Relaxed structures: Ca2MoO5

Hydrostatic pressure was applied to Ca2MoO5. The atoms and the lattice relaxed at each pressure.

Ca2MoO5 (C2), relaxed in HSEsol:
{"group": "C2", "cell": {"a": 10.382, "b": 4.271, "c": 6.389, "beta": 124.24}, "sites": [["Ca", "4c", 0.195, 0.0007, 0.7425], ["Mo", "2a", 0, 0.0663, 0], ["O", "2a", 0, 0.4758, 0], ["O", "4c", 0.0447, 0.9788, 0.3171], ["O", "4c", 0.2115, 0.9996, 0.1264]]}

Ca2MoO5 (C2), at 3 GPa, relaxed in HSE06:
{"group": "C2", "cell": {"a": 10.333, "b": 4.28, "c": 6.385, "beta": 124.39}, "sites": [["Ca", "4c", 0.196, 0.0027, 0.742], ["Mo", "2a", 0, 0.0659, 0], ["O", "2a", 0, 0.4755, 0], ["O", "4c", 0.0453, 0.9756, 0.3175], ["O", "4c", 0.2134, 0.0012, 0.1286]]}

Ca2MoO5 (C2), at 3 GPa, relaxed in PBEsol:
{"group": "C2", "cell": {"a": 10.245, "b": 4.216, "c": 6.39, "beta": 124.18}, "sites": [["Ca", "4c", 0.1955, 0.0015, 0.7413], ["Mo", "2a", 0, 0.0623, 0], ["O", "2a", 0, 0.4842, 0], ["O", "4c", 0.0468, 0.9752, 0.3208], ["O", "4c", 0.2159, 0.0003, 0.1269]]}

Ca2MoO5 (C2), at 3 GPa, relaxed in r2SCAN:
{"group": "C2", "cell": {"a": 10.265, "b": 4.27, "c": 6.407, "beta": 124.31}, "sites": [["Ca", "4c", 0.1968, 0.0037, 0.7414], ["Mo", "2a", 0, 0.0639, 0], ["O", "2a", 0, 0.4792, 0], ["O", "4c", 0.0466, 0.9727, 0.3192], ["O", "4c", 0.2159, 0.0022, 0.1277]]}

Ca2MoO5 (C2), at 3 GPa, relaxed in HSEsol:
{"group": "C2", "cell": {"a": 10.243, "b": 4.205, "c": 6.349, "beta": 124.14}, "sites": [["Ca", "4c", 0.1955, 0.0024, 0.7409], ["Mo", "2a", 0, 0.0635, 0], ["O", "2a", 0, 0.4806, 0], ["O", "4c", 0.0458, 0.9747, 0.3184], ["O", "4c", 0.2137, 0.0011, 0.1263]]}

Ca2MoO5 (C2), at 6 GPa, relaxed in HSE06:
{"group": "C2", "cell": {"a": 10.196, "b": 4.221, "c": 6.346, "beta": 124.29}, "sites": [["Ca", "4c", 0.1965, 0.0046, 0.7404], ["Mo", "2a", 0, 0.0633, 0], ["O", "2a", 0, 0.4795, 0], ["O", "4c", 0.0464, 0.9711, 0.3186], ["O", "4c", 0.2156, 0.003, 0.1285]]}

Ca2MoO5 (C2), at 6 GPa, relaxed in PBEsol:
{"group": "C2", "cell": {"a": 10.077, "b": 4.169, "c": 6.351, "beta": 124.04}, "sites": [["Ca", "4c", 0.1965, 0.0044, 0.7396], ["Mo", "2a", 0, 0.0593, 0], ["O", "2a", 0, 0.4871, 0], ["O", "4c", 0.0482, 0.9695, 0.3219], ["O", "4c", 0.2187, 0.0031, 0.1264]]}

Ca2MoO5 (C2), at 6 GPa, relaxed in r2SCAN:
{"group": "C2", "cell": {"a": 10.108, "b": 4.219, "c": 6.368, "beta": 124.16}, "sites": [["Ca", "4c", 0.1976, 0.0064, 0.7396], ["Mo", "2a", 0, 0.0611, 0], ["O", "2a", 0, 0.4824, 0], ["O", "4c", 0.0479, 0.9672, 0.3202], ["O", "4c", 0.2185, 0.0047, 0.1273]]}

Ca2MoO5 (C2), at 6 GPa, relaxed in HSEsol:
{"group": "C2", "cell": {"a": 10.093, "b": 4.157, "c": 6.312, "beta": 124.01}, "sites": [["Ca", "4c", 0.1963, 0.0047, 0.7393], ["Mo", "2a", 0, 0.0609, 0], ["O", "2a", 0, 0.4838, 0], ["O", "4c", 0.0471, 0.9698, 0.3194], ["O", "4c", 0.2161, 0.0033, 0.126]]}

Ca2MoO5 (C2), at 9 GPa, relaxed in HSE06:
{"group": "C2", "cell": {"a": 10.049, "b": 4.177, "c": 6.31, "beta": 124.14}, "sites": [["Ca", "4c", 0.1972, 0.0071, 0.7388], ["Mo", "2a", 0, 0.0608, 0], ["O", "2a", 0, 0.4824, 0], ["O", "4c", 0.0476, 0.9661, 0.3195], ["O", "4c", 0.218, 0.0054, 0.128]]}

Ca2MoO5 (C2), at 9 GPa, relaxed in PBEsol:
{"group": "C2", "cell": {"a": 9.897, "b": 4.13, "c": 6.315, "beta": 123.81}, "sites": [["Ca", "4c", 0.1977, 0.0082, 0.7374], ["Mo", "2a", 0, 0.0561, 0], ["O", "2a", 0, 0.4891, 0], ["O", "4c", 0.0498, 0.9627, 0.3226], ["O", "4c", 0.2217, 0.0067, 0.1255]]}

Ca2MoO5 (C2), at 9 GPa, relaxed in r2SCAN:
{"group": "C2", "cell": {"a": 9.943, "b": 4.178, "c": 6.332, "beta": 123.95}, "sites": [["Ca", "4c", 0.1985, 0.0098, 0.7375], ["Mo", "2a", 0, 0.0583, 0], ["O", "2a", 0, 0.4847, 0], ["O", "4c", 0.0494, 0.961, 0.321], ["O", "4c", 0.2212, 0.0079, 0.1265]]}

Ca2MoO5 (C2), at 9 GPa, relaxed in HSEsol:
{"group": "C2", "cell": {"a": 9.934, "b": 4.12, "c": 6.279, "beta": 123.83}, "sites": [["Ca", "4c", 0.1972, 0.0078, 0.7374], ["Mo", "2a", 0, 0.0581, 0], ["O", "2a", 0, 0.486, 0], ["O", "4c", 0.0484, 0.9642, 0.3203], ["O", "4c", 0.2186, 0.0061, 0.1252]]}
